Relaxed structures: Au2Cu2SnBi

In Au2Cu2SnBi, every Cu atom was replaced by Ni, Pd or Ag. Each began in the structure of Au2Cu2SnBi, and the atoms and the lattice relaxed within its symmetry.

Au2Ni2SnBi (Cmcm), relaxed in PBEsol (VASP):
{"group": "Cmcm", "cell": {"a": 5.905, "b": 12.354, "c": 5.91}, "sites": [["Au", "4c", 0, 0.1173, 0.75], ["Au", "4c", 0, 0.3731, 0.75], ["Bi", "4c", 0, 0.3967, 0.25], ["Ni", "8d", 0.25, 0.25, 0], ["Sn", "4c", 0, 0.1073, 0.25]]}

Au2Pd2SnBi (Cmcm), relaxed in PBEsol (VASP):
{"group": "Cmcm", "cell": {"a": 5.956, "b": 13.204, "c": 5.937}, "sites": [["Au", "4c", 0, 0.1137, 0.75], ["Au", "4c", 0, 0.3961, 0.75], ["Bi", "4c", 0, 0.0979, 0.25], ["Pd", "8d", 0.25, 0.25, 0], ["Sn", "4c", 0, 0.3957, 0.25]]}

Au2Ag2SnBi (Cmcm), relaxed in PBEsol (VASP):
{"group": "Cmcm", "cell": {"a": 5.852, "b": 14.399, "c": 5.867}, "sites": [["Ag", "8d", 0.25, 0.25, 0], ["Au", "4c", 0, 0.1198, 0.75], ["Au", "4c", 0, 0.3876, 0.75], ["Bi", "4c", 0, 0.078, 0.25], ["Sn", "4c", 0, 0.4174, 0.25]]}

Au2Pd2SnBi (Cmcm), held on the lattice of Au2Cu2SnBi, relaxed in r2SCAN (VASP):
{"group": "Cmcm", "cell": {"a": 6.005, "b": 12.76, "c": 6.01}, "sites": [["Au", "4c", 0, 0.1032, 0.75], ["Au", "4c", 0, 0.387, 0.75], ["Bi", "4c", 0, 0.3996, 0.25], ["Pd", "8d", 0.25, 0.25, 0], ["Sn", "4c", 0, 0.1057, 0.25]]}

Au2Pd2SnBi (Cmcm), held on the lattice of Au2Cu2SnBi, relaxed in PBEsol (VASP):
{"group": "Cmcm", "cell": {"a": 5.885, "b": 12.944, "c": 5.894}, "sites": [["Au", "4c", 0, 0.1035, 0.75], ["Au", "4c", 0, 0.3873, 0.75], ["Bi", "4c", 0, 0.4019, 0.25], ["Pd", "8d", 0.25, 0.25, 0], ["Sn", "4c", 0, 0.1039, 0.25]]}
